Relaxed structures from a DFT study of interstitial Mo in AlF3 (R-3c)

They can include metastable forms and reference structures, such as a clean host or a free molecule. Learned potentials proposed many of the starting structures, and made any amorphous part.

A periodic cell (16 Al, 48 F and 1 Mo atoms, charge -3, net moment 3 μB), relaxed in DD-RSH-CAM:
65
Lattice="-4.884 -8.4593 0 -9.768 0 0 -4.884 -2.8198 -8.323" pbc="T T T"
Al -14.484 -11.207 -8.281
Al -12.07 -7.051 -8.262
Al -16.994 -6.975 -8.285
F -11.022 -3.278 -7.351
F -9.316 -9.869 -7.319
F -14.277 -9.799 -7.278
F -11.008 -8.022 -7.281
F -15.857 -7.908 -7.275
F -8.564 -7.509 -7.255
F -6.87 -5.618 -7.258
F -8.504 -3.699 -7.278
F -13.391 -7.535 -7.154
F -11.758 -5.645 -7.189
F -13.434 -3.775 -7.168
F -6.058 -3.25 -7.197
Al -9.719 -8.52 -6.211
Al -14.546 -8.444 -6.183
Al -12.05 -4.196 -6.218
Al -7.153 -4.221 -6.243
F -8.257 -5.326 -5.393
F -10.68 -9.483 -5.293
F -12.435 -2.735 -5.289
F -9.791 -2.73 -5.261
F -15.822 -9.165 -5.195
F -13.348 -9.107 -5.162
F -8.332 -8.822 -5.187
F -9.958 -7.052 -5.176
F -10.776 -4.804 -5.207
F -5.807 -4.759 -5.194
F -14.716 -7.015 -5.135
F -13.141 -5.115 -5.134
F -7.396 -2.992 -5.087
Al -7.361 -9.829 -4.182
Al -9.554 -5.615 -4.218
Al -14.476 -5.602 -4.107
Al -8.676 -2.252 -4.125
F -9.042 -4.207 -3.422
F -8.499 -6.593 -3.157
F -11.392 -2.512 -3.196
F -3.875 -1.791 -3.17
F -6.974 -8.445 -3.105
F -13.341 -6.456 -3.058
F -6.067 -6.112 -3.098
F -10.863 -5.871 -3.051
F -4.505 -4.179 -3.094
F -11.595 -8.241 -2.947
F -6.278 -2.405 -2.773
Al -7.175 -7.027 -2.05
Al -11.897 -6.86 -2.05
Al -4.84 -2.77 -2.025
Mo -8.277 -1.133 -1.955
Al -10.448 -2.059 -1.737
F -12.29 -5.468 -1.069
F -2.07 -1.399 -1.069
F -8.281 -7.866 -0.997
F -5.821 -7.39 -0.994
F -10.549 -7.287 -0.973
F -7.465 -5.614 -1.041
F -10.771 -3.639 -0.983
F -3.487 -3.3 -1.002
F -5 -1.327 -0.973
F -5.75 -3.806 -0.881
F -12.843 -7.687 -0.815
F -8.21 -3.318 -0.847
Al -9.609 -0.048 -0.032

A periodic cell (16 Al and 48 F atoms), relaxed in DD-RSH-CAM:
64
Lattice="-4.884 -8.4593 0 -9.768 0 0 -4.884 -2.8198 -8.323" pbc="T T T"
F -13.574 -7.687 -7.406
F -11.142 -3.444 -7.411
F -9.479 -9.861 -7.289
F -16.025 -7.99 -7.282
F -11.117 -7.998 -7.31
F -8.69 -7.5 -7.272
F -7.041 -5.632 -7.288
F -13.594 -3.769 -7.272
F -8.686 -3.77 -7.295
F -6.257 -3.26 -7.28
F -14.516 -9.958 -7.156
F -12.077 -5.727 -7.16
Al -14.658 -8.453 -6.247
Al -9.777 -8.456 -6.243
Al -12.218 -4.225 -6.245
Al -7.328 -4.225 -6.248
F -14.8 -6.954 -5.331
F -12.355 -2.724 -5.33
F -10.857 -9.408 -5.221
F -13.293 -8.919 -5.208
F -8.429 -8.906 -5.183
F -10.065 -7.042 -5.201
F -8.41 -5.18 -5.208
F -10.838 -4.682 -5.219
F -5.976 -4.669 -5.187
F -7.624 -2.82 -5.2
F -15.74 -9.232 -5.088
F -13.292 -5.003 -5.076
Al -12.216 -9.867 -4.168
Al -7.334 -9.863 -4.163
Al -9.775 -5.636 -4.165
Al -4.89 -5.634 -4.163
F -6.262 -6.267 -3.254
F -3.809 -2.041 -3.242
F -11.919 -8.453 -3.131
F -13.572 -6.593 -3.138
F -8.706 -6.58 -3.109
F -11.139 -6.083 -3.124
F -9.482 -4.22 -3.129
F -11.118 -2.36 -3.149
F -6.257 -2.351 -3.12
F -8.684 -1.864 -3.115
F -7.191 -8.546 -2.998
F -4.757 -4.317 -2.994
Al -12.214 -7.045 -2.086
Al -7.331 -7.045 -2.084
Al -9.773 -2.816 -2.087
Al -4.89 -2.814 -2.084
F -7.468 -5.539 -1.176
F -5.031 -1.313 -1.171
F -5.957 -7.506 -1.057
F -10.864 -3.771 -1.058
F -13.293 -8.008 -1.048
F -10.859 -7.489 -1.032
F -12.511 -5.638 -1.042
F -8.428 -3.271 -1.027
F -3.526 -3.279 -1.046
F -10.068 -1.41 -1.041
F -8.401 -7.822 -0.913
F -5.977 -3.579 -0.924
Al -9.774 -8.452 -0.005
Al -4.891 -8.455 -0.002
Al -7.334 -4.225 -0.006
Al -2.45 -4.224 -0.002

A periodic cell (16 Al, 48 F and 1 Mo atoms, charge +5, net moment 1 μB), relaxed in HSE06:
65
Lattice="-4.884 -8.4593 0 -9.768 0 0 -4.884 -2.8198 -8.323" pbc="T T T"
Al -17.052 -7.108 -8.312
Al -19.449 -11.246 -8.23
Al -12.209 -6.895 -8.186
F -13.605 -7.808 -7.63
F -11.264 -3.538 -7.646
F -11.151 -8.165 -7.461
F -8.783 -3.947 -7.509
F -6.675 -5.611 -7.398
F -16.094 -8.113 -7.257
F -6.334 -2.97 -7.251
F -9.235 -9.874 -7.237
F -8.724 -7.321 -7.186
F -13.755 -3.907 -7.11
F -14.571 -10.114 -6.96
F -12.079 -5.789 -6.866
Al -7.337 -4.219 -6.675
Al -9.777 -8.511 -6.301
Al -14.679 -8.449 -6.281
Al -12.191 -4.102 -6.275
F -14.628 -6.746 -5.507
F -12.227 -2.538 -5.503
F -8.031 -5.422 -5.404
F -13.21 -8.775 -5.299
F -10.502 -7.21 -5.258
F -10.585 -4.523 -5.297
F -10.896 -9.679 -5.171
F -8.509 -8.752 -5.066
F -7.848 -3.202 -5.111
F -15.709 -8.978 -4.9
F -5.914 -4.511 -4.924
F -12.996 -4.829 -4.81
Al -10.344 -5.857 -4.296
Al -7.36 -9.822 -4.183
Al -14.33 -5.685 -4.151
Al -12.286 -9.589 -4.126
Mo -7.491 -4.639 -3.723
F -6.411 -6.327 -3.521
F -8.82 -6.22 -3.436
F -3.919 -2.221 -3.398
F -9.179 -3.976 -3.156
F -13.651 -6.883 -3.097
F -6.698 -3.007 -3.102
F -11.143 -2.37 -3.135
F -8.719 -1.603 -3.064
F -11.668 -8.396 -3.045
F -11.388 -5.872 -2.998
F -7.37 -8.576 -2.833
F -4.758 -4.521 -2.772
Al -4.708 -2.852 -1.954
Al -7.178 -7.182 -1.893
Al -12.276 -7.072 -1.913
Al -9.842 -2.629 -1.945
F -7.421 -5.293 -1.782
F -5.014 -1.183 -1.41
F -10.764 -3.921 -1.131
F -13.162 -8.245 -0.96
F -10.792 -7.252 -0.989
F -5.72 -7.269 -1.043
F -12.762 -5.666 -0.962
F -3.323 -3.135 -0.987
F -8.389 -3.062 -0.931
F -10.306 -1.284 -0.944
F -5.904 -3.47 -0.777
F -8.363 -7.561 -0.741
Al -9.852 -8.4 -0.046

A periodic cell (16 Al, 48 F and 1 Mo atoms, charge +4, net moment 2 μB), relaxed in HSE06:
65
Lattice="-4.884 -8.4593 0 -9.768 0 0 -4.884 -2.8198 -8.323" pbc="T T T"
Al -14.716 -11.233 -8.308
Al -9.739 -11.198 -8.316
Al -17.085 -7.099 -8.308
Al -12.178 -6.931 -8.268
F -13.624 -7.586 -7.521
F -11.202 -8.153 -7.403
F -11.26 -3.187 -7.385
F -9.3 -9.839 -7.296
F -16.09 -8.151 -7.304
F -6.816 -5.657 -7.262
F -8.829 -3.959 -7.299
F -6.356 -2.994 -7.279
F -8.749 -7.336 -7.229
F -11.848 -5.635 -7.175
F -13.725 -3.879 -7.23
F -14.272 -9.988 -7.117
Al -7.317 -4.195 -6.553
Al -14.663 -8.462 -6.302
Al -9.786 -8.486 -6.289
Al -12.207 -4.144 -6.272
F -14.896 -6.894 -5.4
F -12.555 -2.744 -5.277
F -10.866 -9.605 -5.211
F -13.221 -8.725 -5.223
F -10.37 -7.131 -5.247
F -10.701 -4.556 -5.218
F -15.674 -9.337 -5.118
F -8.432 -8.773 -5.147
F -8.29 -5.393 -5.066
F -13.089 -5.165 -5.093
F -5.999 -4.465 -5.108
F -7.818 -3.036 -5.025
Al -7.344 -9.855 -4.2
Al -14.381 -5.761 -4.177
Al -10.017 -5.814 -4.215
Al -12.244 -9.619 -4.122
Mo -7.359 -4.386 -3.577
F -6.343 -6.106 -3.422
F -3.91 -1.898 -3.212
F -13.627 -6.85 -3.09
F -8.835 -6.695 -3.124
F -11.293 -5.908 -3.067
F -9.256 -4.178 -3.13
F -6.44 -2.622 -3.053
F -11.165 -2.459 -3.145
F -8.732 -1.712 -3.109
F -7.016 -8.521 -3.04
F -11.669 -8.413 -3.036
F -4.661 -4.355 -3.04
Al -7.377 -7.168 -2.05
Al -12.205 -7.037 -1.961
Al -4.751 -2.791 -1.976
Al -9.865 -2.657 -1.968
F -7.535 -5.3 -1.658
F -5.899 -7.277 -1.091
F -10.765 -3.879 -1.053
F -5.222 -1.298 -1.149
F -13.195 -8.161 -1.018
F -10.753 -7.269 -0.986
F -12.721 -5.625 -1.028
F -8.345 -3.078 -1.048
F -3.357 -3.122 -1.002
F -10.302 -1.295 -0.987
F -8.34 -7.941 -0.869
F -5.851 -3.725 -0.937

A periodic cell (16 Al, 48 F and 1 Mo atoms, net moment 2 μB), relaxed in HSE06:
65
Lattice="-4.884 -8.4593 0 -9.768 0 0 -4.884 -2.8198 -8.323" pbc="T T T"
Al -7.311 -7.021 -8.322
Al -12.218 -6.93 -8.291
Al -9.785 -2.85 -8.242
F -9.345 -9.801 -7.42
F -11.197 -8.103 -7.381
F -6.843 -5.561 -7.366
F -14.206 -9.823 -7.314
F -16.053 -8.067 -7.289
F -8.73 -7.344 -7.266
F -11.676 -5.569 -7.331
F -13.585 -3.791 -7.289
F -13.604 -7.297 -7.214
F -8.744 -3.879 -7.197
F -11.141 -3.125 -7.159
F -6.311 -3.026 -7.248
Al -9.785 -8.49 -6.337
Al -14.634 -8.432 -6.257
Al -7.217 -4.177 -6.289
Al -12.109 -4.253 -6.209
F -15.66 -9.555 -5.274
F -10.798 -9.536 -5.264
F -8.35 -8.902 -5.326
F -10.278 -7.117 -5.34
F -13.109 -5.385 -5.298
F -5.715 -4.498 -5.281
F -13.218 -8.806 -5.218
F -15.033 -7.035 -5.217
F -8.011 -5.307 -5.228
F -10.726 -4.744 -5.137
F -12.595 -2.914 -5.144
F -7.708 -2.829 -5.144
Al -12.208 -9.827 -4.159
Al -14.473 -5.607 -4.246
Al -12.214 -1.449 -4.242
Al -9.838 -6.141 -3.98
F -6.88 -8.473 -3.297
F -13.519 -6.686 -3.184
F -4.351 -4.169 -3.179
F -11.796 -8.442 -3.116
F -9.365 -7.759 -3.129
F -5.985 -5.957 -3.15
Mo -7.798 -5.046 -3.129
F -9.495 -3.931 -3.107
F -6.301 -2.454 -3.128
F -11.241 -2.36 -3.07
F -3.855 -1.748 -3.14
F -8.76 -1.623 -3.077
F -11.225 -5.964 -2.96
Al -7.73 -7.361 -2.279
Al -4.847 -2.797 -2.097
Al -12.242 -7.073 -2.013
Al -9.829 -2.649 -2.01
F -13.318 -8.136 -1.111
F -6.07 -7.432 -1.119
F -5.92 -3.861 -1.111
F -12.654 -5.651 -0.982
F -7.916 -5.362 -1.029
F -10.785 -3.849 -1.038
F -3.458 -3.161 -1.039
F -8.363 -2.97 -0.976
F -10.317 -1.358 -0.956
F -5.3 -1.431 -0.992
F -8.35 -8.23 -0.916
F -10.859 -7.452 -0.931
Al -4.955 -8.382 -0.048

A periodic cell (16 Al, 48 F and 1 Mo atoms, charge -2, net moment 2 μB), relaxed in HSE06:
65
Lattice="-4.884 -8.4593 0 -9.768 0 0 -4.884 -2.8198 -8.323" pbc="T T T"
Al -7.361 -7.08 -8.278
Al -12.245 -7.046 -8.284
F -11.107 -3.25 -7.402
F -6.924 -5.635 -7.252
F -14.314 -9.865 -7.199
F -9.386 -9.877 -7.18
F -16.113 -8.082 -7.213
F -11.251 -8.13 -7.22
F -13.666 -7.436 -7.241
F -8.771 -7.418 -7.2
F -11.816 -5.715 -7.18
F -13.609 -3.936 -7.24
F -8.827 -4.125 -7.1
F -6.539 -3.052 -6.863
Al -12.229 -4.188 -6.302
Al -14.695 -8.475 -6.185
Al -9.831 -8.489 -6.173
Al -7.422 -4.303 -6.032
F -12.495 -2.772 -5.269
F -10.915 -9.559 -5.182
F -15.702 -9.506 -5.178
F -8.442 -8.855 -5.169
F -10.269 -7.089 -5.151
F -15.039 -7.013 -5.21
F -10.751 -4.61 -5.224
F -13.277 -8.836 -5.134
F -8.32 -5.488 -5.083
F -13.217 -5.231 -5.097
F -5.936 -4.593 -5.104
F -7.976 -2.933 -4.979
Al -9.828 -5.667 -4.139
Al -4.89 -5.659 -4.115
Al -7.407 -1.461 -4.1
Al -2.491 -1.425 -4.037
F -4.217 -2.058 -3.555
F -6.929 -8.187 -3.516
F -11.02 -2.669 -3.35
F -13.617 -6.776 -3.158
F -11.778 -8.487 -3.113
F -11.278 -5.943 -3.147
F -6.388 -5.937 -3.142
F -9.293 -4.321 -3.076
F -6.472 -2.578 -3.076
F -8.925 -6.755 -3.043
F -4.511 -4.342 -3.001
F -8.784 -1.703 -3.005
F -2.683 -1.416 -2.174
Al -12.175 -7.063 -2.095
Al -7.409 -7.037 -2.091
Al -9.783 -2.903 -2.079
Al -4.945 -2.85 -2.125
F -5.246 -1.377 -1.206
F -13.243 -8.068 -1.088
F -10.741 -7.39 -1.099
F -7.784 -5.555 -1.058
F -10.848 -3.972 -1.062
F -5.063 -5.96 -1.033
F -12.483 -5.699 -0.982
F -5.987 -3.721 -0.966
F -3.563 -3.29 -0.979
F -8.386 -3.205 -0.998
F -10.222 -1.658 -0.993
Al -5.057 -7.536 -0.472
Mo -2.212 -0.451 -0.515
Al -9.613 -8.412 -0.094

A periodic cell (16 Al, 48 F and 1 Mo atoms, charge -3, net moment 1 μB), relaxed in HSE06:
65
Lattice="-4.884 -8.4593 0 -9.768 0 0 -4.884 -2.8198 -8.323" pbc="T T T"
Al -14.523 -11.2 -8.283
Al -16.964 -6.943 -8.322
Al -12.043 -7.104 -8.248
F -15.878 -8.012 -7.392
F -14.148 -9.781 -7.289
F -11.082 -8.173 -7.261
F -8.582 -7.54 -7.327
F -8.569 -3.784 -7.297
F -11.088 -3.17 -7.304
F -6.091 -3.212 -7.292
F -9.317 -9.961 -7.162
F -11.627 -5.652 -7.238
F -6.805 -5.647 -7.19
F -13.434 -7.402 -7.132
F -13.493 -3.925 -7.143
Al -7.132 -4.166 -6.251
Al -9.721 -8.546 -6.175
Al -14.578 -8.398 -6.222
Al -12.07 -4.226 -6.2
F -15.833 -9.23 -5.3
F -9.984 -6.977 -5.304
F -8.179 -5.273 -5.287
F -12.553 -2.764 -5.25
F -14.939 -6.967 -5.184
F -10.74 -4.713 -5.2
F -5.713 -4.582 -5.194
F -7.361 -2.849 -5.152
F -9.703 -2.683 -5.191
F -10.655 -9.401 -5.085
F -13.333 -8.914 -5.118
F -8.296 -8.717 -5.141
F -13.08 -5.282 -5.125
Al -7.343 -9.82 -4.182
Al -9.572 -5.628 -4.193
Al -14.517 -5.59 -4.116
Al -8.599 -2.023 -4.114
F -6.816 -8.411 -3.156
F -8.574 -6.744 -3.175
F -11.006 -6.025 -3.184
F -9.123 -4.329 -3.209
F -11.324 -2.519 -3.226
F -6.19 -5.939 -3.104
F -4.33 -4.175 -3.089
F -3.857 -1.698 -3.102
F -13.528 -6.592 -3.045
F -11.825 -8.37 -2.857
F -6.238 -2.554 -2.851
Al -7.187 -7.04 -2.062
Al -12.03 -6.886 -2.048
Al -4.79 -2.795 -2.019
Mo -7.979 -1.519 -1.873
Al -10.266 -2.011 -1.822
F -12.344 -5.338 -1.245
F -1.896 -1.341 -1.116
F -8.299 -7.979 -1.043
F -10.59 -7.251 -0.99
F -5.768 -7.323 -1.031
F -7.596 -5.663 -1.002
F -10.695 -3.608 -0.985
F -5.195 -1.344 -0.97
F -5.705 -3.948 -0.919
F -8.188 -3.338 -0.866
F -3.465 -3.13 -0.918
F -12.941 -7.525 -0.69
Al -9.521 -0.081 -0.131

A periodic cell (16 Al, 48 F and 1 Mo atoms, charge +4, net moment 2 μB), relaxed in DD-RSH-CAM:
65
Lattice="-4.884 -8.4593 0 -9.768 0 0 -4.884 -2.8198 -8.323" pbc="T T T"
Al -14.708 -11.234 -8.314
Al -17.083 -7.095 -8.311
Al -12.19 -6.918 -8.241
F -13.561 -7.662 -7.486
F -11.147 -8.054 -7.392
F -11.187 -3.324 -7.4
F -9.418 -9.833 -7.309
F -16.016 -8.039 -7.318
F -6.922 -5.647 -7.274
F -8.761 -3.853 -7.298
F -6.303 -3.083 -7.29
F -8.687 -7.439 -7.224
F -13.652 -3.773 -7.24
F -14.411 -9.972 -7.129
F -11.972 -5.648 -7.128
Al -7.305 -4.193 -6.526
Al -14.668 -8.457 -6.293
Al -9.783 -8.489 -6.284
Al -12.2 -4.139 -6.262
F -14.798 -6.897 -5.388
F -12.406 -2.727 -5.29
F -10.919 -9.531 -5.213
F -13.295 -8.848 -5.208
F -10.248 -7.128 -5.243
F -10.742 -4.636 -5.203
F -15.745 -9.22 -5.118
F -8.488 -8.888 -5.145
F -13.169 -5.032 -5.074
F -6.018 -4.519 -5.117
F -8.301 -5.334 -5.048
F -7.745 -3.046 -5.013
Al -7.339 -9.856 -4.193
Al -9.984 -5.818 -4.211
Al -14.405 -5.732 -4.189
Al -12.26 -9.654 -4.127
Mo -7.339 -4.397 -3.572
F -6.364 -6.122 -3.463
F -3.847 -2.022 -3.214
F -13.592 -6.733 -3.093
F -8.79 -6.641 -3.136
F -11.228 -5.996 -3.072
F -9.221 -4.195 -3.127
F -6.422 -2.623 -3.071
F -11.097 -2.371 -3.147
F -8.679 -1.802 -3.088
F -7.133 -8.524 -3.031
F -11.787 -8.428 -3.048
F -4.789 -4.37 -3.021
Al -7.393 -7.16 -2.058
Al -12.209 -7.036 -1.979
Al -4.771 -2.799 -1.979
Al -9.846 -2.661 -1.968
F -7.465 -5.293 -1.698
F -5.1 -1.289 -1.17
F -5.955 -7.345 -1.104
F -10.82 -3.792 -1.07
F -13.257 -8.06 -1.032
F -10.816 -7.383 -0.998
F -12.603 -5.626 -1.03
F -8.392 -3.161 -1.026
F -3.443 -3.228 -0.993
F -10.191 -1.3 -0.989
F -8.394 -7.817 -0.866
F -5.929 -3.621 -0.927
Al -4.857 -8.374 0.001

A periodic cell (16 Al, 48 F and 1 Mo atoms, net moment 2 μB), relaxed in DD-RSH-CAM:
65
Lattice="-4.884 -8.4593 0 -9.768 0 0 -4.884 -2.8198 -8.323" pbc="T T T"
Al -12.206 -6.937 -8.291
Al -9.8 -2.842 -8.235
F -9.471 -9.801 -7.441
F -11.127 -7.995 -7.37
F -6.968 -5.561 -7.357
F -14.334 -9.82 -7.306
F -15.989 -7.955 -7.289
F -8.663 -7.454 -7.273
F -11.791 -5.572 -7.312
F -13.528 -3.693 -7.288
F -6.256 -3.128 -7.268
F -13.542 -7.405 -7.223
F -8.686 -3.765 -7.209
F -11.078 -3.233 -7.138
Al -9.771 -8.499 -6.344
Al -14.632 -8.429 -6.256
Al -7.229 -4.169 -6.288
Al -12.11 -4.261 -6.193
F -10.114 -7.118 -5.353
F -15.721 -9.456 -5.287
F -10.853 -9.431 -5.274
F -8.406 -9.027 -5.333
F -13.183 -5.278 -5.291
F -5.783 -4.592 -5.292
F -13.28 -8.902 -5.21
F -14.916 -7.038 -5.215
F -8.111 -5.177 -5.217
F -10.784 -4.852 -5.111
F -12.47 -2.923 -5.121
F -7.585 -2.811 -5.148
Al -12.198 -9.817 -4.161
Al -14.498 -5.6 -4.239
Al -12.203 -1.451 -4.243
Al -9.819 -6.179 -3.967
F -6.979 -8.465 -3.321
F -13.481 -6.554 -3.162
F -6.012 -6.015 -3.208
F -4.489 -4.152 -3.192
F -11.897 -8.41 -3.138
F -9.387 -7.798 -3.128
Mo -7.808 -5.045 -3.126
F -9.53 -3.984 -3.051
F -11.146 -2.261 -3.092
F -6.231 -2.334 -3.128
F -3.777 -1.819 -3.118
F -8.677 -1.733 -3.064
F -11.168 -6.046 -2.936
Al -7.773 -7.365 -2.29
Al -4.844 -2.783 -2.095
Al -12.249 -7.064 -2.013
Al -9.809 -2.668 -2.018
F -13.388 -8.032 -1.134
F -6.134 -7.537 -1.147
F -5.966 -3.746 -1.108
F -12.537 -5.655 -0.969
F -7.753 -5.385 -1.039
F -10.845 -3.748 -1.04
F -3.51 -3.264 -1.047
F -8.409 -3.075 -0.964
F -10.187 -1.369 -0.964
F -5.181 -1.426 -0.982
F -8.432 -8.09 -0.903
F -10.938 -7.564 -0.924
Al -4.961 -8.388 -0.064
Al -2.425 -4.198 0

A periodic cell (16 Al, 48 F and 1 Mo atoms, charge -3, net moment 1 μB), relaxed in DD-RSH-CAM:
65
Lattice="-4.884 -8.4593 0 -9.768 0 0 -4.884 -2.8198 -8.323" pbc="T T T"
Al -14.507 -11.21 -8.283
Al -12.041 -7.091 -8.254
Al -16.95 -6.949 -8.318
F -8.516 -7.641 -7.37
F -14.274 -9.79 -7.29
F -10.981 -8.04 -7.294
F -15.827 -7.906 -7.338
F -8.506 -3.68 -7.293
F -11.006 -3.282 -7.304
F -6.033 -3.33 -7.267
F -9.424 -9.952 -7.186
F -11.75 -5.648 -7.219
F -6.977 -5.646 -7.175
F -13.401 -3.766 -7.153
F -13.367 -7.528 -7.144
Al -9.693 -8.523 -6.21
Al -14.567 -8.41 -6.218
Al -12.052 -4.214 -6.195
Al -7.151 -4.161 -6.236
F -15.814 -9.191 -5.262
F -9.809 -6.963 -5.337
F -8.313 -8.843 -5.187
F -14.799 -6.983 -5.178
F -8.24 -5.142 -5.246
F -10.789 -4.799 -5.186
F -5.799 -4.681 -5.18
F -12.426 -2.763 -5.246
F -7.339 -2.837 -5.155
F -9.713 -2.729 -5.178
F -10.712 -9.261 -5.146
F -13.367 -9.007 -5.144
F -13.152 -5.155 -5.144
Al -7.324 -9.828 -4.186
Al -9.579 -5.636 -4.186
Al -14.515 -5.587 -4.122
Al -8.607 -2.055 -4.136
F -6.916 -8.422 -3.16
F -8.499 -6.658 -3.182
F -10.945 -6.205 -3.211
F -9.299 -4.356 -3.168
F -11.294 -2.453 -3.213
F -13.44 -6.471 -3.068
F -6.109 -6.06 -3.102
F -4.463 -4.174 -3.092
F -3.824 -1.785 -3.144
F -11.946 -8.379 -2.819
F -6.207 -2.425 -2.805
Al -7.18 -7.048 -2.064
Al -12.033 -6.9 -2.042
Al -4.777 -2.781 -2.022
Mo -8.01 -1.572 -1.867
Al -10.32 -1.975 -1.786
F -12.148 -5.362 -1.228
F -1.982 -1.332 -1.144
F -8.34 -7.875 -1.04
F -10.678 -7.389 -0.967
F -5.826 -7.416 -1.019
F -7.463 -5.647 -1.021
F -3.462 -3.255 -0.98
F -5.038 -1.353 -0.963
F -5.749 -3.813 -0.905
F -10.725 -3.507 -0.913
F -8.228 -3.395 -0.85
F -13.068 -7.441 -0.75
Al -9.523 -0.06 -0.105

A periodic cell (16 Al, 48 F and 1 Mo atoms, charge -2, net moment 2 μB), relaxed in DD-RSH-CAM:
65
Lattice="-4.884 -8.4593 0 -9.768 0 0 -4.884 -2.8198 -8.323" pbc="T T T"
Al -12.245 -7.052 -8.287
Al -7.366 -7.079 -8.29
F -11.082 -3.362 -7.414
F -7.026 -5.621 -7.281
F -14.463 -9.9 -7.197
F -9.477 -9.852 -7.195
F -16.043 -7.969 -7.231
F -11.18 -8.034 -7.22
F -13.599 -7.578 -7.247
F -8.705 -7.489 -7.185
F -11.944 -5.724 -7.171
F -13.566 -3.856 -7.216
F -8.802 -4.029 -7.067
F -6.501 -3.128 -6.878
Al -12.231 -4.19 -6.287
Al -14.702 -8.494 -6.192
Al -9.822 -8.484 -6.168
Al -7.416 -4.301 -6.037
F -12.391 -2.777 -5.265
F -10.95 -9.483 -5.18
F -15.776 -9.398 -5.178
F -8.493 -8.965 -5.176
F -14.915 -7.038 -5.201
F -10.804 -4.692 -5.222
F -13.337 -8.959 -5.141
F -10.162 -7.095 -5.134
F -8.366 -5.405 -5.079
F -13.262 -5.147 -5.078
F -5.984 -4.71 -5.121
F -7.857 -2.948 -4.956
Al -9.829 -5.661 -4.135
Al -4.886 -5.666 -4.121
Al -7.398 -1.462 -4.099
Al -2.506 -1.435 -4.024
F -7.085 -8.195 -3.519
F -4.135 -2.156 -3.539
F -10.976 -2.556 -3.36
F -11.883 -8.474 -3.128
F -13.571 -6.678 -3.143
F -6.327 -6.053 -3.149
F -11.229 -6.023 -3.141
F -9.4 -4.297 -3.09
F -6.398 -2.471 -3.071
F -8.882 -6.645 -3.022
F -4.651 -4.348 -3.006
F -8.717 -1.796 -2.99
Al -12.176 -7.061 -2.093
Al -7.414 -7.041 -2.106
Al -9.798 -2.888 -2.08
Al -4.936 -2.862 -2.119
F -2.666 -1.429 -2.148
F -5.142 -1.403 -1.194
F -13.292 -7.983 -1.106
F -10.793 -7.508 -1.11
F -7.661 -5.55 -1.081
F -10.924 -3.878 -1.092
F -4.99 -5.872 -1.005
F -12.397 -5.708 -0.972
F -6.043 -3.642 -0.965
F -3.602 -3.368 -0.997
F -8.471 -3.304 -0.976
F -10.193 -1.628 -1.031
Al -5.069 -7.436 -0.497
Mo -2.178 -0.447 -0.524
Al -9.633 -8.437 -0.076

A periodic cell (16 Al, 48 F and 1 Mo atoms, atomic moments summing to 1.9 μB), relaxed in r2SCAN:
65
Lattice="-4.884 -8.4593 0 -9.768 0 0 -4.884 -2.8198 -8.323" pbc="T T T"
Al -12.217 -6.932 -8.285
Al -9.786 -2.85 -8.249
F -9.333 -9.805 -7.409
F -11.201 -8.114 -7.377
F -6.826 -5.559 -7.375
F -14.197 -9.827 -7.315
F -16.055 -8.075 -7.293
F -8.731 -7.336 -7.258
F -11.668 -5.569 -7.328
F -13.599 -3.81 -7.285
F -6.321 -3.018 -7.255
F -13.607 -7.287 -7.205
F -8.751 -3.887 -7.2
F -11.156 -3.116 -7.176
Al -9.785 -8.488 -6.33
Al -14.634 -8.435 -6.256
Al -7.218 -4.178 -6.294
Al -12.112 -4.249 -6.213
F -15.66 -9.565 -5.275
F -10.789 -9.544 -5.254
F -8.346 -8.887 -5.317
F -10.298 -7.115 -5.34
F -13.094 -5.391 -5.288
F -5.713 -4.493 -5.278
F -13.214 -8.804 -5.216
F -15.045 -7.033 -5.219
F -8.007 -5.33 -5.247
F -10.713 -4.727 -5.146
F -12.606 -2.91 -5.148
F -7.716 -2.834 -5.145
Al -12.207 -9.831 -4.155
Al -14.468 -5.611 -4.246
Al -12.218 -1.448 -4.239
Al -9.845 -6.117 -3.994
F -6.869 -8.475 -3.292
F -13.525 -6.707 -3.187
F -4.34 -4.173 -3.175
F -11.782 -8.446 -3.112
F -9.355 -7.739 -3.133
F -5.977 -5.961 -3.142
Mo -7.794 -5.035 -3.13
F -9.502 -3.916 -3.127
F -6.305 -2.47 -3.128
F -11.252 -2.367 -3.065
F -3.86 -1.739 -3.134
F -8.761 -1.613 -3.068
F -11.239 -5.955 -2.974
Al -7.71 -7.356 -2.269
Al -4.85 -2.8 -2.096
Al -12.238 -7.075 -2.016
Al -9.833 -2.646 -2.009
F -13.305 -8.144 -1.099
F -6.065 -7.418 -1.117
F -5.917 -3.872 -1.104
F -12.666 -5.652 -0.984
F -7.934 -5.369 -1.013
F -10.783 -3.86 -1.048
F -3.457 -3.153 -1.034
F -8.361 -2.969 -0.975
F -10.326 -1.353 -0.957
F -5.319 -1.43 -0.997
F -8.345 -8.25 -0.924
F -10.845 -7.434 -0.94
Al -4.952 -8.382 -0.043
Al -2.427 -4.202 0
